Relaxed structures: ScMnNi2P2

Films of ScMnNi2P2 with (010) faces were cut to different thicknesses. Each has the bulk's composition, and bare surfaces. Indices refer to the conventional cell of the ordered crystal (Pmc21). The in-plane lattice was held at the bulk's, and all atoms relaxed.

The (010) surface of ScMnNi2P2 (Pmc21), 6.9 Å film, spin-polarized, relaxed in PBEsol:
12
Lattice="6.0789 0 0 0 3.5821 0 0 0 18.7902" pbc="T T F"
Sc 2.879 1.791 6.518
P 4.729 0 6.874
Ni 0.859 0 7.457
Ni 5.223 1.791 8.129
P 1.386 1.791 8.636
Mn 3.161 0 8.817
Mn 0.122 0 9.973
P 4.425 1.791 10.154
Ni 2.183 1.791 10.661
Ni 3.898 0 11.333
P 1.69 0 11.916
Sc 5.918 1.791 12.272

The (010) surface of ScMnNi2P2 (Pmc21), 13.7 Å film, spin-polarized, relaxed in PBEsol:
24
Lattice="6.0789 0 0 0 3.5821 0 0 0 25.6422" pbc="T T F"
Sc 2.869 1.791 6.51
P 4.722 0 6.876
Ni 0.857 0 7.455
Ni 5.21 1.791 8.129
P 1.379 1.791 8.625
Mn 3.201 0 8.857
Mn 0.101 0 9.941
P 4.439 1.791 10.174
Ni 2.22 1.791 10.634
Ni 3.926 0 11.491
P 1.629 0 11.86
Sc 5.922 1.791 12.292
Sc 2.882 1.791 13.35
P 4.668 0 13.782
Ni 0.887 0 14.151
Ni 5.259 1.791 15.008
P 1.399 1.791 15.468
Mn 3.14 0 15.701
Mn 0.161 0 16.785
P 4.419 1.791 17.017
Ni 2.171 1.791 17.513
Ni 3.896 0 18.187
P 1.682 0 18.766
Sc 5.908 1.791 19.133

The (010) surface of ScMnNi2P2 (Pmc21), 20.6 Å film, spin-polarized, relaxed in PBEsol:
36
Lattice="6.0789 0 0 0 3.5821 0 0 0 32.4941" pbc="T T F"
Sc 2.868 1.791 6.509
P 4.721 0 6.877
Ni 0.856 0 7.453
Ni 5.21 1.791 8.131
P 1.381 1.791 8.625
Mn 3.198 0 8.86
Mn 0.102 0 9.935
P 4.44 1.791 10.176
Ni 2.219 1.791 10.638
Ni 3.924 0 11.487
P 1.628 0 11.866
Sc 5.922 1.791 12.294
Sc 2.882 1.791 13.352
P 4.663 0 13.77
Ni 0.883 0 14.154
Ni 5.243 1.791 15.004
P 1.393 1.791 15.455
Mn 3.178 0 15.746
Mn 0.139 0 16.748
P 4.433 1.791 17.039
Ni 2.203 1.791 17.49
Ni 3.922 0 18.34
P 1.624 0 18.724
Sc 5.921 1.791 19.142
Sc 2.882 1.791 20.2
P 4.667 0 20.628
Ni 0.885 0 21.007
Ni 5.258 1.791 21.856
P 1.4 1.791 22.318
Mn 3.142 0 22.559
Mn 0.159 0 23.634
P 4.42 1.791 23.869
Ni 2.171 1.791 24.363
Ni 3.895 0 25.041
P 1.682 0 25.617
Sc 5.908 1.791 25.985
